Relaxed structures: W2Co3Pt4

In W2Co3Pt4, a fraction x of the W atoms was replaced by Mo. Every composition used one cell of 9 atoms with 2 of these sites, and the atoms and the lattice relaxed.

W2Co3Pt4 (C2/m), spin-polarized, relaxed in r2SCAN (doubtful):
{"group": "C2/m", "cell": {"a": 8.636, "b": 3.807, "c": 8.029, "beta": 109.4}, "sites": [["Co", "2a", 0, 0, 0], ["Co", "4i", 0.172, 0.5, 0.5542], ["Pt", "4i", 0.009, 0, 0.3331], ["Pt", "4i", 0.1631, 0.5, 0.8913], ["W", "4i", 0.1788, 0.5, 0.2417]]}

W2Co3Pt4 (C2/m), spin-polarized, relaxed in HSE12 (doubtful):
{"group": "C2/m", "cell": {"a": 8.631, "b": 3.955, "c": 8.061, "beta": 112.23}, "sites": [["Co", "2a", 0, 0, 0], ["Co", "4i", 0.1569, 0.5, 0.5584], ["Pt", "4i", 0.0208, 0, 0.3322], ["Pt", "4i", 0.1588, 0.5, 0.8932], ["W", "4i", 0.1844, 0.5, 0.2347]]}

MoWCo3Pt4 (Cm), spin-polarized, relaxed in r2SCAN (doubtful):
{"group": "Cm", "cell": {"a": 8.651, "b": 3.793, "c": 8.056, "beta": 109.3}, "sites": [["Co", "2a", 0.1705, 0.5, 0.5544], ["Co", "2a", 0.329, 0, 0.4466], ["Co", "2a", 0.4996, 0.5, 0.9994], ["Mo", "2a", 0.1813, 0.5, 0.2417], ["Pt", "2a", 0.01, 0, 0.3344], ["Pt", "2a", 0.1621, 0.5, 0.8901], ["Pt", "2a", 0.3385, 0, 0.108], ["Pt", "2a", 0.489, 0.5, 0.6649], ["W", "2a", 0.32, 0, 0.7606]]}
